Relaxed structures: Ba2Pd4GaSb3

One point defect at a time was put into Ba2Pd4GaSb3: Ga-on-Sb antisite (4-fold site); Ba vacancy. The perfect cell has 30 atoms. Its lattice was held, and the atoms relaxed.

Ba2Pd4GaSb3 (P-4m2), relaxed in r2SCAN:
{"group": "P-4m2", "cell": {"a": 4.706, "c": 10.718}, "sites": [["Ba", "2g", 0, 0.5, 0.751], ["Ga", "1c", 0.5, 0.5, 0.5], ["Pd", "1a", 0, 0, 0], ["Pd", "1b", 0.5, 0.5, 0], ["Pd", "2g", 0, 0.5, 0.3825], ["Sb", "1d", 0, 0, 0.5], ["Sb", "2g", 0, 0.5, 0.1261]]}

Ba2Pd4GaSb3 (P-4m2), relaxed in PBEsol:
{"group": "P-4m2", "cell": {"a": 4.648, "c": 10.609}, "sites": [["Ba", "2g", 0, 0.5, 0.7505], ["Ga", "1c", 0.5, 0.5, 0.5], ["Pd", "1a", 0, 0, 0], ["Pd", "1b", 0.5, 0.5, 0], ["Pd", "2g", 0, 0.5, 0.381], ["Sb", "1d", 0, 0, 0.5], ["Sb", "2g", 0, 0.5, 0.127]]}

A neutral Ga-on-Sb antisite (4-fold site) in Ba2Pd4GaSb3 (P-4m2), 30-atom cell, relaxed in r2SCAN:
{"group": "C222", "cell": {"a": 6.655, "b": 19.964, "c": 10.718}, "sites": [["Ba", "4k", 0.25, 0.25, 0.7516], ["Ba", "8l", 0.2481, 0.4166, 0.2507], ["Ga", "2c", 0, 0.5, 0.5], ["Ga", "2d", 0, 0, 0.5], ["Ga", "4h", 0, 0.1647, 0.5], ["Pd", "2a", 0, 0, 0], ["Pd", "2b", 0, 0.5, 0], ["Pd", "4g", 0, 0.1652, 0], ["Pd", "4g", 0, 0.3357, 0], ["Pd", "4k", 0.25, 0.25, 0.3818], ["Pd", "8l", 0.2408, 0.08, 0.6113], ["Sb", "4h", 0, 0.3328, 0.5], ["Sb", "4k", 0.25, 0.25, 0.1239], ["Sb", "8l", 0.2477, 0.0822, 0.8706]]}

A neutral Ga-on-Sb antisite (4-fold site) in Ba2Pd4GaSb3 (P-4m2), 30-atom cell, relaxed in PBEsol:
{"group": "C222", "cell": {"a": 6.573, "b": 19.72, "c": 10.609}, "sites": [["Ba", "4k", 0.25, 0.25, 0.7513], ["Ba", "8l", 0.2487, 0.4166, 0.2517], ["Ga", "2c", 0, 0.5, 0.5], ["Ga", "2d", 0, 0, 0.5], ["Ga", "4h", 0, 0.1652, 0.5], ["Pd", "2a", 0, 0, 0], ["Pd", "2b", 0, 0.5, 0], ["Pd", "4g", 0, 0.1646, 0], ["Pd", "4g", 0, 0.3362, 0], ["Pd", "4k", 0.25, 0.25, 0.3796], ["Pd", "8l", 0.2419, 0.0805, 0.6132], ["Sb", "4h", 0, 0.3328, 0.5], ["Sb", "4k", 0.25, 0.25, 0.1241], ["Sb", "8l", 0.2481, 0.0821, 0.8694]]}

A neutral Ba vacancy in Ba2Pd4GaSb3 (P-4m2), 30-atom cell, relaxed in r2SCAN:
29
Lattice="4.7055 4.7055 0 -9.4111 4.7055 0 0 0 10.7175" pbc="T T T"
Pd -2.396 2.305 0.035
Pd 2.396 2.4 0.035
Pd -4.706 4.706 0.002
Pd 0.054 4.749 0.027
Pd 4.651 4.662 0.027
Pd -2.353 7.058 -0.001
Sb -7.094 4.734 1.339
Sb -2.317 4.677 1.339
Sb 2.353 4.706 1.403
Ba -4.705 7.062 2.699
Ba 0 7.055 2.699
Pd -7.039 4.718 4.081
Pd -2.372 4.693 4.081
Pd 2.353 4.706 4.116
Sb 0.018 0.097 5.297
Ga -2.225 2.355 5.314
Ga 2.225 2.351 5.314
Sb -0.018 4.609 5.297
Ga -2.353 7.058 5.331
Sb -4.706 4.706 5.368
Pd 0.009 7.006 6.551
Pd -4.714 7.11 6.551
Pd 0 2.353 6.743
Ba -7.064 4.712 8.029
Ba -2.347 4.699 8.029
Ba 2.353 4.706 8.018
Sb -4.717 2.358 9.36
Sb -4.695 7.053 9.36
Sb 0 2.353 9.486

A neutral Ba vacancy in Ba2Pd4GaSb3 (P-4m2), 30-atom cell, relaxed in PBEsol:
29
Lattice="4.6481 4.6481 0 -9.2962 4.6481 0 0 0 10.6091" pbc="T T T"
Pd -2.376 2.275 0.026
Pd -4.648 4.648 0.001
Pd 4.592 4.596 0.019
Pd 0.056 4.7 0.019
Pd -6.92 7.022 0.026
Pd -2.324 6.972 0
Sb -2.283 4.614 1.33
Sb -7.013 4.682 1.33
Sb 2.324 4.648 1.404
Ba -4.64 6.97 2.671
Ba -0.008 6.975 2.671
Pd -2.344 4.64 4.022
Pd -6.952 4.656 4.022
Pd 2.324 4.648 4.067
Sb 0.019 0.085 5.246
Sb -0.019 4.563 5.246
Ga -2.236 2.326 5.281
Ga 2.236 2.322 5.281
Sb -4.648 4.648 5.315
Ga -2.324 6.972 5.285
Pd 0.01 6.926 6.514
Pd -4.658 7.018 6.514
Pd 0 2.324 6.679
Ba -2.314 4.639 7.944
Ba 2.324 4.648 7.931
Ba -6.982 4.657 7.944
Sb -4.665 2.336 9.245
Sb -4.632 6.96 9.245
Sb 0 2.324 9.382
